Relaxed structures: Y2Ni2Cu3

Films of Y2Ni2Cu3 with (100) faces were cut to different thicknesses. Each has the bulk's composition, and bare surfaces. Indices refer to the conventional cell of the ordered crystal (C2/m). The in-plane lattice was held at the bulk's, and all atoms relaxed.

Y2Ni2Cu3 (C2/m), relaxed in r2SCAN+rVV10:
{"group": "C2/m", "cell": {"a": 9.549, "b": 4.005, "c": 6.287, "beta": 112.45}, "sites": [["Cu", "2a", 0, 0, 0], ["Cu", "4i", 0.1363, 0.5, 0.2184], ["Ni", "4i", 0.1144, 0, 0.4307], ["Y", "4i", 0.1444, 0.5, 0.749]]}

The (100) surface of Y2Ni2Cu3 (C2/m), 4.4 Å film, relaxed in r2SCAN:
7
Lattice="4.0191 0 0 0 6.3082 0 0 0 15.5468" pbc="T T F"
Y 0 0.302 6.47
Cu 0 3.526 6.63
Ni 2.01 2.223 7.074
Cu 2.01 4.478 7.773
Ni 2.01 0.425 8.473
Cu 0 5.43 8.917
Y 0 2.347 9.076

The (100) surface of Y2Ni2Cu3 (C2/m), 4.4 Å film, relaxed in PBEsol:
7
Lattice="4.0017 0 0 0 6.2555 0 0 0 15.5468" pbc="T T F"
Y 0 0.286 6.491
Cu 0 3.497 6.621
Ni 2.001 2.198 7.064
Cu 2.001 4.441 7.773
Ni 2.001 0.428 8.483
Cu 0 5.384 8.925
Y 0 2.34 9.056

The (100) surface of Y2Ni2Cu3 (C2/m), 4.4 Å film, relaxed in r2SCAN+rVV10:
7
Lattice="4.0053 0 0 0 6.2871 0 0 0 15.5468" pbc="T T F"
Y 0 0.3 6.467
Cu 0 3.518 6.634
Ni 2.003 2.215 7.073
Cu 2.003 4.463 7.773
Ni 2.003 0.425 8.474
Cu 0 5.409 8.913
Y 0 2.339 9.08

The (100) surface of Y2Ni2Cu3 (C2/m), 8.8 Å film, relaxed in r2SCAN:
14
Lattice="4.0191 0 0 0 6.3082 0 0 0 19.9354" pbc="T T F"
Y 0 0.337 6.468
Cu 0 3.567 6.585
Ni 2.01 2.23 7.011
Cu 2.01 4.539 7.693
Ni 2.01 0.489 8.659
Cu 0 5.421 8.938
Y 0 2.373 9.08
Y 2.01 4.753 10.856
Cu 2.01 1.706 10.997
Ni 0 0.329 11.277
Cu 0 2.588 12.243
Ni 0 4.896 12.924
Cu 2.01 3.559 13.351
Y 2.01 0.482 13.467

The (100) surface of Y2Ni2Cu3 (C2/m), 8.8 Å film, relaxed in PBEsol:
14
Lattice="4.0017 0 0 0 6.2555 0 0 0 19.9354" pbc="T T F"
Y 0 0.337 6.514
Cu 0 3.541 6.607
Ni 2.001 2.202 7.047
Cu 2.001 4.512 7.707
Ni 2.001 0.492 8.719
Cu 0 5.364 8.95
Y 0 2.373 9.087
Y 2.001 4.694 10.848
Cu 2.001 1.703 10.986
Ni 0 0.319 11.217
Cu 0 2.555 12.229
Ni 0 4.865 12.889
Cu 2.001 3.526 13.328
Y 2.001 0.474 13.422

The (100) surface of Y2Ni2Cu3 (C2/m), 8.8 Å film, relaxed in r2SCAN+rVV10:
14
Lattice="4.0053 0 0 0 6.2871 0 0 0 19.9354" pbc="T T F"
Y 0 0.34 6.477
Cu 0 3.565 6.599
Ni 2.003 2.225 7.028
Cu 2.003 4.53 7.705
Ni 2.003 0.493 8.688
Cu 0 5.401 8.94
Y 0 2.373 9.085
Y 2.003 4.73 10.85
Cu 2.003 1.702 10.996
Ni 0 0.322 11.248
Cu 0 2.573 12.231
Ni 0 4.877 12.907
Cu 2.003 3.538 13.337
Y 2.003 0.476 13.459

The (100) surface of Y2Ni2Cu3 (C2/m), 13.2 Å film, relaxed in r2SCAN:
21
Lattice="4.0191 0 0 0 6.3082 0 0 0 24.324" pbc="T T F"
Y 0 0.321 6.431
Cu 0 3.553 6.526
Ni 2.01 2.213 6.969
Cu 2.01 4.526 7.663
Ni 2.01 0.472 8.641
Cu 0 5.408 8.91
Y 0 2.379 9.023
Cu 2.01 1.736 10.948
Y 2.01 4.768 10.855
Ni 0 0.333 11.183
Cu 0 2.648 12.162
Ni 0 4.964 13.141
Cu 2.01 3.561 13.376
Y 2.01 0.528 13.469
Y 0 2.917 15.301
Cu 0 6.197 15.414
Ni 2.01 4.825 15.683
Cu 2.01 0.771 16.661
Ni 2.01 3.084 17.355
Cu 0 1.743 17.798
Y 0 4.975 17.893

The (100) surface of Y2Ni2Cu3 (C2/m), 13.2 Å film, relaxed in PBEsol:
21
Lattice="4.0017 0 0 0 6.2555 0 0 0 24.324" pbc="T T F"
Y 0 0.334 6.504
Cu 0 3.539 6.585
Ni 2.001 2.195 7.037
Cu 2.001 4.508 7.707
Ni 2.001 0.484 8.726
Cu 0 5.362 8.949
Y 0 2.384 9.066
Y 2.001 4.727 10.872
Cu 2.001 1.74 10.967
Ni 0 0.325 11.185
Cu 0 2.626 12.162
Ni 0 4.927 13.139
Cu 2.001 3.512 13.357
Y 2.001 0.525 13.452
Y 0 2.868 15.258
Cu 0 6.146 15.375
Ni 2.001 4.768 15.598
Cu 2.001 0.744 16.617
Ni 2.001 3.057 17.287
Cu 0 1.714 17.739
Y 0 4.918 17.82

The (100) surface of Y2Ni2Cu3 (C2/m), 13.2 Å film, relaxed in r2SCAN+rVV10:
21
Lattice="4.0053 0 0 0 6.2871 0 0 0 24.324" pbc="T T F"
Y 0 0.329 6.454
Cu 0 3.556 6.555
Ni 2.003 2.212 7
Cu 2.003 4.522 7.691
Ni 2.003 0.48 8.684
Cu 0 5.392 8.927
Y 0 2.384 9.043
Y 2.003 4.751 10.864
Cu 2.003 1.739 10.958
Ni 0 0.332 11.178
Cu 0 2.639 12.162
Ni 0 4.947 13.146
Cu 2.003 3.54 13.366
Y 2.003 0.528 13.46
Y 0 2.895 15.281
Cu 0 6.174 15.397
Ni 2.003 4.799 15.64
Cu 2.003 0.757 16.633
Ni 2.003 3.067 17.324
Cu 0 1.723 17.769
Y 0 4.95 17.87
